Crystal record: HfW2MoN4 (P-6m2)

HfW2MoN4 was built from TiW2MoN4 (P-6m2; itself made from MoN by substitution) by replacing Ti by Hf.

Method
GPAW relaxed the cell in PBEsol, with GPAW's PBE PAW data sets, plane waves to 850 eV, Gaussian smearing of 0.1 eV. A copy was also relaxed with the machine-learned potential PET-OMat-S.

Computing times, on virtual CPUs of a shared server
Method | k-points | One run
PBEsol (GPAW) | 14×14×3 | 2.5 min on 2 CPUs
r2SCAN+rVV10 (VASP) | 14×14×3 | not given
PET-OMat-S | n/a | under 1 s on 1 CPU
One run is the wall time to compute the 8-atom cell from scratch, at fixed geometry with those k-points, plus any analysis of its bands, orbitals and charges, which differs between methods.

The density of states is a broadened average over interpolated bands, and can be 20% or more from the value at the Fermi level itself.

Structure
The crystal is hexagonal (P-6m2). Its primitive cell in fractional coordinates:
a, b, c = 2.873, 2.873, 11.55 Å; α, β, γ = 90°, 90°, 120°
N 0.3333 0.6667 0.1184
N 0.6667 0.3333 0.3648
N 0.6667 0.3333 0.6352
N 0.3333 0.6667 0.8816
Hf 0 0 0.5
Mo 0 0 0
W 0 0 0.2457
W 0 0 0.7543

Properties
Property | Method and value
Formation energy (eV/atom) | PBEsol gives −0.702, PET-OMat-S gives −0.596
Volume per atom (Å³) | PBEsol gives 10.32, PET-OMat-S gives 10.57
Bulk modulus (GPa) | PET-OMat-S gives 337
Density of states at E_F (states/eV per atom) | PBEsol gives 0.38

It has no band gap in PBEsol, and the states at the Fermi level are mainly W d and Mo d.

Stability
At 0 K, PET-OMat-S finds no imaginary vibration in a supercell of 32 atoms.